Relaxed structures: BaMoO4

In BaMoO4, one Mo atom in 4 was replaced by Si, Ca or As. All runs used one cell of 24 atoms, in which the atoms and the lattice relaxed.

Si substituting for Mo in BaMoO4 (C2/c), 1 in 4, spin-polarized, relaxed in r2SCAN (VASP):
24
Lattice="-2.7741 -2.7942 6.3828 2.7741 2.7942 6.3828 -5.5607 5.6009 0" pbc="T T T"
O -1.462 0.659 2.2
O -3.97 4.881 2.293
Mo -2.777 0.003 3.197
Ba -5.558 2.804 3.221
O -2.259 4.314 3.999
O -2.126 -1.31 4.195
O -3.428 1.317 4.195
O -0.629 1.309 5.389
O -4.925 4.267 5.447
Mo -5.523 0.02 6.415
Mo -0.031 -0.013 6.415
Ba -2.794 2.852 6.386
Ba -2.773 8.344 6.386
O -1.385 -0.667 7.353
O -4.17 0.673 7.353
O -1.29 4.936 7.403
O -4.277 6.26 7.403
O -1.318 2.141 8.582
O -4.371 3.52 8.676
Si -5.558 2.804 9.515
Ba -2.777 0.003 9.562
O -6.082 4.088 10.382
O -2.151 1.491 11.771
O -3.416 4.134 11.83

Si substituting for Mo in BaMoO4 (C2/c), 1 in 4, spin-polarized, relaxed in PBEsol (VASP):
24
Lattice="-2.7651 -2.7643 6.3253 2.7651 2.7643 6.3253 -5.5312 5.5295 0" pbc="T T T"
O -1.454 0.663 2.165
O -3.963 4.83 2.256
Ba -5.531 2.765 3.186
O -2.198 4.264 4.001
O -3.334 6.795 4.001
O -2.107 -1.31 4.16
O -3.424 1.31 4.16
O -0.651 1.301 5.335
O -4.895 4.198 5.382
Ba -2.778 2.827 6.323
Ba -2.754 8.231 6.323
Mo -5.494 0.019 6.354
Mo -0.036 -0.018 6.354
O -1.383 -0.68 7.293
O -4.147 0.681 7.293
O -1.279 4.875 7.345
O -4.253 6.183 7.345
O -1.312 2.102 8.491
O -4.334 3.464 8.581
Si -5.531 2.765 9.448
Ba -2.765 0 9.48
Mo 0 2.765 9.486
O -2.114 1.464 11.66
O -3.402 4.097 11.708

Ca substituting for Mo in BaMoO4 (C2/c), 1 in 4, spin-polarized, relaxed in r2SCAN (VASP):
24
Lattice="-2.6803 -2.9068 6.3683 2.6803 2.9068 6.3683 -5.5639 6.0222 0" pbc="T T T"
O -4.227 5.171 2.141
O -1.465 0.77 2.199
Mo -2.731 0.052 3.214
Ca -2.833 5.97 3.769
O -1.99 -1.271 4.15
O -3.472 1.376 4.15
O -1.439 4.476 4.725
O -4.227 7.464 4.725
O -0.766 1.346 5.232
O -4.489 4.775 5.27
Mo -0.362 5.805 6.149
Mo -5.304 6.135 6.149
Ba -2.691 -2.759 6.397
Ba -2.772 2.863 6.397
O -1.058 -0.62 7.089
O -4.404 0.724 7.089
O -1.413 5.121 7.382
O -4.252 6.819 7.382
O -4.119 3.863 8.509
O -1.317 2.241 8.567
Ba -2.731 0.052 9.398
Ba -2.833 5.97 9.519
O -2.016 1.665 11.6
O -3.857 4.259 11.638

Ca substituting for Mo in BaMoO4 (C2/c), 1 in 4, spin-polarized, relaxed in PBEsol (VASP):
24
Lattice="-2.6084 -2.8511 6.3433 2.6084 2.8511 6.3433 -5.5148 5.9992 0" pbc="T T T"
O -4.096 5.16 2.114
O -1.42 0.767 2.192
Mo -2.683 0.074 3.226
Ca -2.832 5.925 3.807
O -1.939 -1.274 4.129
O -3.426 1.422 4.129
O 1.249 1.391 4.741
O -1.398 4.459 4.741
O -0.841 1.332 5.192
O -4.474 4.721 5.257
Mo -0.404 5.732 6.103
Mo -5.26 6.118 6.103
Ba -2.582 -2.719 6.388
Ba -2.784 2.867 6.388
O -1.102 -0.553 7.04
O -4.264 0.701 7.04
O -1.453 5.072 7.355
O -4.211 6.778 7.355
O -1.337 2.233 8.535
O -4.177 3.838 8.457
Ba -2.683 0.074 9.371
Ba -2.832 5.925 9.44
O -1.916 1.668 11.535
O -3.798 4.278 11.6

As substituting for Mo in BaMoO4 (C2/c), 1 in 4, spin-polarized, relaxed in r2SCAN (VASP):
24
Lattice="-2.7947 -2.7924 6.3874 2.7947 2.7924 6.3874 -5.5888 5.584 0" pbc="T T T"
O -1.482 0.658 2.196
O -4.063 4.923 2.27
Mo -2.795 0 3.193
Ba -5.589 2.792 3.219
As -2.794 5.584 3.193
O -2.134 4.316 4.117
O -3.455 6.852 4.117
O -2.135 -1.312 4.19
O -3.454 1.312 4.19
O -0.655 1.316 5.389
O -4.937 4.254 5.417
Mo -5.569 0.009 6.388
Mo -0.02 -0.009 6.388
Ba -2.801 2.834 6.388
Ba -2.787 8.335 6.388
O -1.358 -0.666 7.342
O -4.231 0.665 7.342
O -1.289 4.943 7.401
O -4.3 6.225 7.401
O -1.313 2.134 8.584
O -4.32 3.453 8.657
Ba -2.795 0 9.557
O -2.14 1.476 11.776
O -3.446 4.122 11.805

As substituting for Mo in BaMoO4 (C2/c), 1 in 4, spin-polarized, relaxed in PBEsol (VASP):
24
Lattice="-2.7749 -2.7734 6.3196 2.7749 2.7734 6.3196 -5.5495 5.5464 0" pbc="T T T"
O -1.469 0.671 2.162
O -4.041 4.861 2.225
Mo -2.775 0 3.159
Ba -5.55 2.773 3.178
As -2.775 5.546 3.161
O -2.09 4.281 4.099
O -3.459 6.812 4.099
O -2.102 -1.306 4.155
O -3.448 1.306 4.155
O -0.674 1.311 5.322
O -4.89 4.223 5.35
Mo -5.531 0.005 6.319
Mo -0.018 -0.005 6.319
Ba -2.791 2.813 6.321
Ba -2.758 8.28 6.321
O -1.35 -0.671 7.275
O -4.2 0.671 7.275
O -1.285 4.884 7.328
O -4.264 6.209 7.328
O -1.306 2.102 8.482
O -4.284 3.458 8.545
Ba -2.775 0 9.46
O -2.1 1.462 11.642
O -3.434 4.097 11.67
